Relaxed structures: Ta4Al3

In Ta4Al3, one Ta atom in 16 (8-fold site) was replaced by V, Hf or W. All runs used one cell of 28 atoms, in which the atoms and the lattice relaxed.

Ta4Al3 (started in P6/mmm), relaxed in HSE06:
{"group": "Cmmm", "cell": {"a": 5.11, "b": 8.853, "c": 5.12}, "sites": [["Al", "2c", 0, 0.5, 0.5], ["Al", "4f", 0.25, 0.25, 0.5], ["Ta", "4i", 0, 0.3333, 0], ["Ta", "4k", 0, 0, 0.2405]]}

Ta4Al3 (P6/mmm), relaxed in HSEsol:
{"group": "P6/mmm", "cell": {"a": 5.083, "c": 5.084}, "sites": [["Al", "3g", 0, 0.5, 0.5], ["Ta", "2c", "1/3", "2/3", 0], ["Ta", "2e", 0, 0, 0.2401]]}

V substituting for Ta (8-fold site) in Ta4Al3 (P6/mmm), 1 in 16, relaxed in r2SCAN:
{"group": "Fmm2", "cell": {"a": 10.218, "b": 17.691, "c": 10.146}, "sites": [["Al", "8c", 0, 0.2499, 0.25], ["Al", "8d", 0.2495, 0, 0.2487], ["Al", "16e", 0.1245, 0.1244, 0.2479], ["Al", "16e", 0.1249, 0.1246, 0.7508], ["Ta", "4a", 0, 0, 0.3754], ["Ta", "4a", 0, 0, 0.6213], ["Ta", "4a", 0, 0, 0.8917], ["Ta", "8b", 0.25, 0.25, 0.12], ["Ta", "8b", 0.25, 0.25, 0.3793], ["Ta", "8c", 0, 0.1658, 0.5004], ["Ta", "8c", 0, 0.1665, 0.9994], ["Ta", "16e", 0.2487, 0.0829, 0.4992], ["V", "4a", 0, 0, 0.1242]]}

V substituting for Ta (8-fold site) in Ta4Al3 (P6/mmm), 1 in 16, relaxed in PBEsol:
{"group": "Fmm2", "cell": {"a": 10.177, "b": 17.621, "c": 10.099}, "sites": [["Al", "8c", 0, 0.2499, 0.25], ["Al", "8d", 0.2494, 0, 0.2487], ["Al", "16e", 0.1245, 0.1244, 0.2478], ["Al", "16e", 0.1249, 0.1246, 0.7509], ["Ta", "4a", 0, 0, 0.376], ["Ta", "4a", 0, 0, 0.6216], ["Ta", "4a", 0, 0, 0.8924], ["Ta", "8b", 0.25, 0.25, 0.1199], ["Ta", "8b", 0.25, 0.25, 0.3792], ["Ta", "8c", 0, 0.1657, 0.5003], ["Ta", "8c", 0, 0.1666, 0.9994], ["Ta", "16e", 0.2486, 0.083, 0.4992], ["V", "4a", 0, 0, 0.124]]}

V substituting for Ta (8-fold site) in Ta4Al3 (P6/mmm), 1 in 16, relaxed in HSE06:
{"group": "Fmm2", "cell": {"a": 10.219, "b": 17.689, "c": 10.138}, "sites": [["Al", "8c", 0, 0.2499, 0.25], ["Al", "8d", 0.2498, 0, 0.2487], ["Al", "16e", 0.1246, 0.1246, 0.2478], ["Al", "16e", 0.1249, 0.1246, 0.751], ["Ta", "4a", 0, 0, 0.3731], ["Ta", "4a", 0, 0, 0.6204], ["Ta", "4a", 0, 0, 0.893], ["Ta", "8b", 0.25, 0.25, 0.1201], ["Ta", "8b", 0.25, 0.25, 0.3793], ["Ta", "8c", 0, 0.1656, 0.5006], ["Ta", "8c", 0, 0.1665, 0.9994], ["Ta", "16e", 0.2482, 0.0828, 0.4994], ["V", "4a", 0, 0, 0.1248]]}

V substituting for Ta (8-fold site) in Ta4Al3 (P6/mmm), 1 in 16, relaxed in HSEsol:
{"group": "Fmm2", "cell": {"a": 10.163, "b": 17.59, "c": 10.066}, "sites": [["Al", "8c", 0, 0.2499, 0.25], ["Al", "8d", 0.2497, 0, 0.2487], ["Al", "16e", 0.1246, 0.1246, 0.2477], ["Al", "16e", 0.1249, 0.1246, 0.751], ["Ta", "4a", 0, 0, 0.3735], ["Ta", "4a", 0, 0, 0.6203], ["Ta", "4a", 0, 0, 0.8935], ["Ta", "8b", 0.25, 0.25, 0.1198], ["Ta", "8b", 0.25, 0.25, 0.3795], ["Ta", "8c", 0, 0.1656, 0.5006], ["Ta", "8c", 0, 0.1665, 0.9995], ["Ta", "16e", 0.2481, 0.0828, 0.4994], ["V", "4a", 0, 0, 0.1244]]}

Hf substituting for Ta (8-fold site) in Ta4Al3 (P6/mmm), 1 in 16, relaxed in r2SCAN:
{"group": "Fmm2", "cell": {"a": 10.257, "b": 17.761, "c": 10.253}, "sites": [["Al", "8c", 0, 0.2498, 0.75], ["Al", "8d", 0.2492, 0, 0.7511], ["Al", "16e", 0.1249, 0.1253, 0.7503], ["Al", "16e", 0.1256, 0.1257, 0.2507], ["Hf", "4a", 0, 0, 0.1175], ["Ta", "4a", 0, 0, 0.3831], ["Ta", "4a", 0, 0, 0.6209], ["Ta", "4a", 0, 0, 0.8771], ["Ta", "8b", 0.25, 0.25, 0.1204], ["Ta", "8b", 0.25, 0.25, 0.3795], ["Ta", "8c", 0, 0.1668, 0.4999], ["Ta", "8c", 0, 0.1676, 0.9997], ["Ta", "16e", 0.2488, 0.0838, 0.4989]]}

Hf substituting for Ta (8-fold site) in Ta4Al3 (P6/mmm), 1 in 16, relaxed in PBEsol:
{"group": "Fmm2", "cell": {"a": 10.213, "b": 17.686, "c": 10.209}, "sites": [["Al", "8c", 0, 0.2498, 0.75], ["Al", "8d", 0.2491, 0, 0.7511], ["Al", "16e", 0.1249, 0.1253, 0.7504], ["Al", "16e", 0.1256, 0.1257, 0.2507], ["Hf", "4a", 0, 0, 0.1176], ["Ta", "4a", 0, 0, 0.3828], ["Ta", "4a", 0, 0, 0.6205], ["Ta", "4a", 0, 0, 0.8772], ["Ta", "8b", 0.25, 0.25, 0.1203], ["Ta", "8b", 0.25, 0.25, 0.3797], ["Ta", "8c", 0, 0.1669, 0.4999], ["Ta", "8c", 0, 0.1677, 0.9997], ["Ta", "16e", 0.2488, 0.0839, 0.499]]}

Hf substituting for Ta (8-fold site) in Ta4Al3 (P6/mmm), 1 in 16, relaxed in HSE06:
{"group": "Fmm2", "cell": {"a": 10.252, "b": 17.752, "c": 10.271}, "sites": [["Al", "8c", 0, 0.2498, 0.2499], ["Al", "8d", 0.2491, 0, 0.2489], ["Al", "16e", 0.1249, 0.1253, 0.2496], ["Al", "16e", 0.1256, 0.1257, 0.7492], ["Hf", "4a", 0, 0, 0.8826], ["Ta", "4a", 0, 0, 0.123], ["Ta", "4a", 0, 0, 0.3786], ["Ta", "4a", 0, 0, 0.6161], ["Ta", "8b", 0.25, 0.25, 0.1207], ["Ta", "8b", 0.25, 0.25, 0.3795], ["Ta", "8c", 0, 0.1667, 0.5], ["Ta", "8c", 0, 0.1676, 0.0001], ["Ta", "16e", 0.2487, 0.0837, 0.5015]]}

Hf substituting for Ta (8-fold site) in Ta4Al3 (P6/mmm), 1 in 16, relaxed in HSEsol:
{"group": "Fmm2", "cell": {"a": 10.196, "b": 17.654, "c": 10.196}, "sites": [["Al", "8c", 0, 0.2498, 0.75], ["Al", "8d", 0.2491, 0, 0.7511], ["Al", "16e", 0.1249, 0.1253, 0.7504], ["Al", "16e", 0.1256, 0.1257, 0.2507], ["Hf", "4a", 0, 0, 0.1172], ["Ta", "4a", 0, 0, 0.3839], ["Ta", "4a", 0, 0, 0.621], ["Ta", "4a", 0, 0, 0.8774], ["Ta", "8b", 0.25, 0.25, 0.1202], ["Ta", "8b", 0.25, 0.25, 0.3796], ["Ta", "8c", 0, 0.1667, 0.4999], ["Ta", "8c", 0, 0.1676, 0.9998], ["Ta", "16e", 0.2486, 0.0838, 0.4986]]}

W substituting for Ta (8-fold site) in Ta4Al3 (P6/mmm), 1 in 16, relaxed in r2SCAN:
{"group": "Fmm2", "cell": {"a": 10.197, "b": 17.664, "c": 10.219}, "sites": [["Al", "8c", 0, 0.2499, 0.25], ["Al", "8d", 0.2495, 0, 0.2492], ["Al", "16e", 0.1245, 0.1245, 0.2489], ["Al", "16e", 0.125, 0.1247, 0.7502], ["Ta", "4a", 0, 0, 0.3773], ["Ta", "4a", 0, 0, 0.6211], ["Ta", "4a", 0, 0, 0.8828], ["Ta", "8b", 0.25, 0.25, 0.1202], ["Ta", "8b", 0.25, 0.25, 0.3798], ["Ta", "8c", 0, 0.1661, 0.5002], ["Ta", "8c", 0, 0.1662, 0.9997], ["Ta", "16e", 0.2496, 0.0828, 0.5], ["W", "4a", 0, 0, 0.1242]]}

W substituting for Ta (8-fold site) in Ta4Al3 (P6/mmm), 1 in 16, relaxed in PBEsol:
{"group": "Fmm2", "cell": {"a": 10.154, "b": 17.591, "c": 10.18}, "sites": [["Al", "8c", 0, 0.2499, 0.25], ["Al", "8d", 0.2495, 0, 0.2491], ["Al", "16e", 0.1245, 0.1245, 0.2489], ["Al", "16e", 0.125, 0.1247, 0.7501], ["Ta", "4a", 0, 0, 0.3778], ["Ta", "4a", 0, 0, 0.6211], ["Ta", "4a", 0, 0, 0.8828], ["Ta", "8b", 0.25, 0.25, 0.1201], ["Ta", "8b", 0.25, 0.25, 0.3799], ["Ta", "8c", 0, 0.1661, 0.5001], ["Ta", "8c", 0, 0.1662, 0.9998], ["Ta", "16e", 0.2498, 0.0829, 0.5001], ["W", "4a", 0, 0, 0.1238]]}

W substituting for Ta (8-fold site) in Ta4Al3 (P6/mmm), 1 in 16, relaxed in HSE06:
{"group": "Fmm2", "cell": {"a": 10.196, "b": 17.65, "c": 10.223}, "sites": [["Al", "8c", 0, 0.2499, 0.75], ["Al", "8d", 0.2495, 0, 0.751], ["Al", "16e", 0.1245, 0.1244, 0.7515], ["Al", "16e", 0.125, 0.1246, 0.2495], ["Ta", "4a", 0, 0, 0.1169], ["Ta", "4a", 0, 0, 0.3787], ["Ta", "4a", 0, 0, 0.6233], ["Ta", "8b", 0.25, 0.25, 0.1201], ["Ta", "8b", 0.25, 0.25, 0.3798], ["Ta", "8c", 0, 0.1658, 0.4998], ["Ta", "8c", 0, 0.1664, 0.0002], ["Ta", "16e", 0.2488, 0.0827, 0.5], ["W", "4a", 0, 0, 0.8755]]}

W substituting for Ta (8-fold site) in Ta4Al3 (P6/mmm), 1 in 16, relaxed in HSEsol:
{"group": "Fmm2", "cell": {"a": 10.141, "b": 17.554, "c": 10.151}, "sites": [["Al", "8c", 0, 0.2499, 0.75], ["Al", "8d", 0.2495, 0, 0.751], ["Al", "16e", 0.1245, 0.1244, 0.7514], ["Al", "16e", 0.125, 0.1246, 0.2496], ["Ta", "4a", 0, 0, 0.1168], ["Ta", "4a", 0, 0, 0.379], ["Ta", "4a", 0, 0, 0.6229], ["Ta", "8b", 0.25, 0.25, 0.1199], ["Ta", "8b", 0.25, 0.25, 0.3801], ["Ta", "8c", 0, 0.1659, 0.4998], ["Ta", "8c", 0, 0.1663, 0.0002], ["Ta", "16e", 0.249, 0.0827, 0.5], ["W", "4a", 0, 0, 0.8758]]}
